Relaxed structures: Cd3In2GeO8

In Cd3In2GeO8, one Cd atom in 6 (site 1 of 3) was replaced by Ga or Sb. All runs used one cell of 28 atoms, in which the atoms and the lattice relaxed.

Cd3In2GeO8 (P1), relaxed in PBEsol:
28
Lattice="0.0005 6.7495 -0.0001 0.6931 3.3749 -6.1836 -9.0485 -1.688 0.0416" pbc="T T T"
In -8.268 1.687 -6.041
In -8.267 5.062 -6.041
O -5.083 5.062 -6.027
O -5.083 8.437 -6.027
Cd -2.498 5.062 -5.58
Cd -2.497 8.437 -5.58
O -0.383 5.063 -5.393
O -0.383 8.437 -5.393
O -7.56 1.687 -4.013
O -7.56 5.062 -4.013
Cd -5.382 1.687 -3.75
Cd -5.382 5.062 -3.75
O -3.248 1.687 -3.555
O -3.248 5.062 -3.555
In -8.315 0 -2.896
In -8.315 3.374 -2.896
O -5.981 3.374 -2.454
O -5.98 6.749 -2.454
Cd -2.584 3.374 -2.389
Cd -2.584 6.749 -2.389
O -0.443 3.375 -2.071
O -0.443 6.75 -2.072
Ge -5.818 0 -0.687
Ge -5.818 3.374 -0.688
O -7.695 0 -0.566
O -3.931 0 -0.622
O -7.694 3.374 -0.566
O -3.931 3.374 -0.622

Cd3In2GeO8 (P1), relaxed in r2SCAN:
28
Lattice="0.001 6.7256 -0.0003 0.6912 3.3632 -6.2065 -9.0749 -1.6827 0.0356" pbc="T T T"
In -8.291 1.681 -6.065
In -8.291 5.044 -6.065
O -5.105 5.044 -6.061
O -5.105 8.407 -6.061
Cd -2.518 5.043 -5.606
Cd -2.518 8.406 -5.606
O -0.399 5.046 -5.457
O -0.398 8.408 -5.457
O -7.591 1.681 -4.033
O -7.591 5.044 -4.034
Cd -5.402 1.681 -3.772
Cd -5.401 5.044 -3.772
O -3.261 1.68 -3.571
O -3.26 5.043 -3.571
In -8.324 -0.001 -2.893
In -8.324 3.362 -2.893
O -6.003 3.362 -2.449
Cd -2.581 3.361 -2.391
O -6.002 6.725 -2.45
Cd -2.581 6.724 -2.391
O -0.43 3.364 -2.077
O -0.429 6.726 -2.077
Ge -5.838 -0.001 -0.691
Ge -5.838 3.362 -0.692
O -7.705 -0.001 -0.56
O -3.963 -0.001 -0.638
O -7.704 3.362 -0.56
O -3.963 3.362 -0.638

Cd3In2GeO8 (P1), relaxed in HSE06:
28
Lattice="0.0005 6.6995 0.001 0.7248 3.3489 -6.263 -9.0597 -1.6755 0.0869" pbc="T T T"
In -8.251 1.674 -6.096
In -8.25 5.023 -6.095
O -5.054 5.023 -6.06
O -5.053 8.373 -6.06
O -0.402 5.024 -5.717
O -0.402 8.374 -5.717
Cd -2.51 5.022 -5.577
Cd -2.51 8.372 -5.576
O -7.583 1.674 -4.038
O -7.583 5.024 -4.037
Cd -5.387 1.673 -3.76
Cd -5.387 5.023 -3.759
O -3.242 1.676 -3.546
O -3.241 5.026 -3.546
In -8.251 -0.001 -2.821
In -8.251 3.349 -2.82
O -5.981 3.348 -2.413
O -5.98 6.698 -2.413
Cd -2.561 3.351 -2.342
Cd -2.561 6.701 -2.342
O -0.39 3.349 -2.131
O -0.39 6.699 -2.131
Ge -5.81 -0.001 -0.648
O -3.951 -0.001 -0.599
Ge -5.81 3.349 -0.648
O -3.951 3.349 -0.599
O -7.668 -0.001 -0.525
O -7.668 3.349 -0.525

Ga substituting for Cd (site 1 of 3) in Cd3In2GeO8 (P1), 1 in 6, relaxed in PBEsol:
28
Lattice="-0.0037 6.7574 -0.0072 0.6867 3.385 -6.1599 -8.9582 -1.6844 0.0468" pbc="T T T"
In -8.237 1.667 -6.019
In -8.261 5.104 -6.022
O -4.886 5.085 -6.022
O -5.048 8.46 -5.988
Ga -2.533 8.444 -5.66
O -0.682 8.448 -5.693
Cd -2.465 5.102 -5.512
O -0.345 5.068 -5.229
O -7.51 1.62 -4.007
O -7.508 5.151 -4.007
O -3.103 1.679 -3.858
Cd -5.317 1.707 -3.736
Cd -5.344 5.07 -3.735
O -3.215 5.073 -3.486
In -8.356 3.38 -3.026
In -8.16 0.012 -2.734
Cd -2.584 3.319 -2.42
O -5.898 3.369 -2.42
O -5.792 6.788 -2.394
Cd -2.578 6.816 -2.407
O -0.446 3.365 -2.064
O -0.433 6.769 -2.059
Ge -5.801 3.395 -0.653
Ge -5.732 -0.002 -0.62
O -3.778 -0.144 -0.458
O -7.609 0.029 -0.53
O -7.644 3.361 -0.48
O -3.811 3.537 -0.506

Ga substituting for Cd (site 1 of 3) in Cd3In2GeO8 (P1), 1 in 6, relaxed in r2SCAN:
28
Lattice="-0.0054 6.739 -0.0081 0.6917 3.3763 -6.1806 -8.9692 -1.6776 0.0544" pbc="T T T"
In -8.258 5.093 -6.044
O -4.892 5.069 -6.048
In -8.231 8.401 -6.048
O -5.083 8.447 -6.016
Ga -2.527 8.425 -5.675
O -0.685 8.425 -5.746
Cd -2.471 5.089 -5.517
O -0.339 5.052 -5.266
O -7.52 1.617 -4.021
O -7.521 5.14 -4.021
O -3.095 1.676 -3.884
Cd -5.319 1.709 -3.746
Cd -5.35 5.054 -3.743
O -3.213 5.058 -3.484
In -8.38 3.372 -3.059
In -8.158 0.015 -2.736
Cd -2.591 3.303 -2.404
O -5.904 3.361 -2.398
O -5.792 6.772 -2.383
Cd -2.582 6.806 -2.396
O -0.435 3.361 -2.079
O -0.417 6.744 -2.071
Ge -5.74 -0.001 -0.618
Ge -5.813 3.39 -0.641
O -7.611 0.038 -0.533
O -3.84 3.54 -0.487
O -3.799 -0.151 -0.446
O -7.638 3.346 -0.44

Sb substituting for Cd (site 1 of 3) in Cd3In2GeO8 (P1), 1 in 6, relaxed in PBEsol:
28
Lattice="-0.0034 6.7456 0.0204 0.9838 3.354 -6.3318 -9.032 -1.6826 0.4605" pbc="T T T"
O -4.589 5.019 -5.9
O -0.115 5.031 -5.661
O -4.632 8.42 -5.728
Cd -2.242 5.064 -5.362
Sb -2.185 8.36 -5.443
O -7.434 1.576 -3.871
O -7.422 5.136 -3.879
Cd -5.259 5.023 -3.51
Cd -5.308 1.713 -3.417
O -3.124 5.106 -3.388
O -3.244 1.751 -3.075
In -8.286 3.365 -2.932
In -8.047 -0.024 -2.509
O -0.185 3.365 -2.27
O -0.211 6.725 -2.263
O -6.094 3.417 -2.085
Cd -2.388 3.468 -2.144
O -5.851 6.682 -2.064
Cd -2.424 6.751 -2.134
O -3.77 -0.147 -0.256
Ge -5.747 -0.029 -0.308
Ge -5.845 3.384 -0.32
O -3.862 3.512 -0.339
O -7.601 -0.019 -0.156
O -1.442 5.026 -0.232
O -7.595 3.37 0.143
In -8.917 1.688 0.378
In -8.937 5.031 0.399

Sb substituting for Cd (site 1 of 3) in Cd3In2GeO8 (P1), 1 in 6, relaxed in r2SCAN:
28
Lattice="-0.0038 6.7306 0.0127 1.0099 3.3538 -6.3666 -9.0504 -1.679 0.4994" pbc="T T T"
O -4.563 5.02 -5.944
O -0.103 5.024 -5.776
O -4.646 8.415 -5.753
Sb -2.136 8.36 -5.495
Cd -2.223 5.058 -5.385
O -7.45 1.581 -3.868
O -7.437 5.124 -3.882
Cd -5.258 5.017 -3.509
Cd -5.314 1.708 -3.415
O -3.114 5.09 -3.408
O -3.277 1.738 -2.982
In -8.276 3.361 -2.905
In -8.057 6.709 -2.487
O -0.158 3.363 -2.286
O -0.178 6.707 -2.278
Cd -2.376 3.46 -2.139
Cd -2.406 6.726 -2.131
O -6.105 3.42 -2.048
O -5.874 6.661 -2.041
Ge -5.759 -0.03 -0.288
Ge -5.857 3.387 -0.293
O -3.876 3.533 -0.311
O -3.793 -0.166 -0.241
O -1.453 5.018 -0.246
O -7.599 -0.009 -0.113
O -7.601 3.357 0.18
In -8.923 1.678 0.404
In -8.93 5.029 0.421
